Relaxed structures: AuInS2

In AuInS2, every In atom was replaced by Al or Ga. Each began in the structure of AuInS2, and the atoms and the lattice relaxed within its symmetry.

AuGaS2 (C2/m), held on the lattice of AuInS2, relaxed in PBE (VASP):
{"group": "C2/m", "cell": {"a": 6.898, "b": 3.783, "c": 7.3, "beta": 118.05}, "sites": [["Au", "2d", 0, 0.5, 0.5], ["Ga", "2a", 0, 0, 0], ["S", "4i", 0.1918, 0, 0.7722]]}
